Crystal record: Ca2TiCoO6 (P4/mmm)

This crystal was modelled from Ca2TiFeO6 (P4/mmm; itself made from CaFeO3 by substitution) by replacing Fe by Co.

How was it computed?
The geometry is from PBEsol (Quantum ESPRESSO, 40 Ry cutoff) under symmetry constraints. Values from the machine-learned potential PET-OMat-S follow a separate relaxation.

Computing times, on virtual CPUs of a shared server
Method | k-points | One run
PBEsol (Quantum ESPRESSO) | 6×6×9 | 2.1 min on 8 CPUs
PET-OMat-S | n/a | under 1 s on 1 CPU
One run is the wall time to compute the 10-atom cell from scratch, at fixed geometry with those k-points, plus any analysis of its bands, orbitals and charges, which differs between methods.

A machine-learned potential finds that this structure, once disturbed, distorts and gains at least 49 meV per atom. The density of states is a broadened average over interpolated bands, and can be 20% or more from the value at the Fermi level itself. PBEsol often misses the gap of magnetic compounds like this one. The spins were started parallel, and another order may lie lower.

Where are the atoms?
data_Ca2TiCoO6
_symmetry_space_group_name_H-M 'P4/mmm'
_symmetry_Int_Tables_number 123
_cell_length_a 5.285
_cell_length_b 5.285
_cell_length_c 3.792
_cell_angle_alpha 90
_cell_angle_beta 90
_cell_angle_gamma 90
loop_
_atom_site_label
_atom_site_fract_x
_atom_site_fract_y
_atom_site_fract_z
O1 0 0 0.5
O2 0.2447 0.2447 0
O3 0.5 0.5 0.5
Ca1 0 0.5 0.5
Ti1 0.5 0.5 0
Co1 0 0 0

What does the calculation predict?
Property | PBEsol | PET-OMat-S
Formation energy (eV/atom) | −2.507 | n/a
Spin moment per atom (μB) | 0.15 | n/a
Volume per atom (Å³) | 10.59 | 11.06
Bulk modulus (GPa) | n/a | 153
Density of states at E_F (states/eV per atom) | 0.40 | n/a

It has no band gap in PBEsol, and the states at the Fermi level are mainly Co d and O p.

What is known of its stability?
At 0 K, PET-OMat-S finds it unstable, with imaginary vibration at the zone centre (down to 181i cm⁻¹).